Relaxed structures: Ta2O5

One point defect at a time was put into Ta2O5: O vacancy (site 2 of 3); O vacancy (site 3 of 3); Ta vacancy. The perfect cell has 28 atoms. Its lattice was held, and the atoms relaxed.

A neutral O vacancy (site 3 of 3) in Ta2O5 (Pbam), 28-atom cell, relaxed in PBE (GPAW):
{"group": "C2/m", "cell": {"a": 11.538, "b": 7.225, "c": 12.049, "beta": 90.0}, "sites": [["O", "2b", 0, 0.5, 0], ["O", "4i", 0.0668, 0.5, 0.2267], ["O", "4i", 0.0803, 0, 0.2092], ["O", "4i", 0.1803, 0.5, 0.729], ["O", "4i", 0.1852, 0, 0.7373], ["O", "4i", 0.2482, 0, 0.5006], ["O", "8j", 0.1125, 0.2458, 0.8873], ["O", "8j", 0.1294, 0.2483, 0.3736], ["Ta", "4i", 0.0546, 0, 0.8687], ["Ta", "4i", 0.0654, 0.5, 0.8554], ["Ta", "4i", 0.1854, 0, 0.3527], ["Ta", "4i", 0.187, 0.5, 0.351]]}
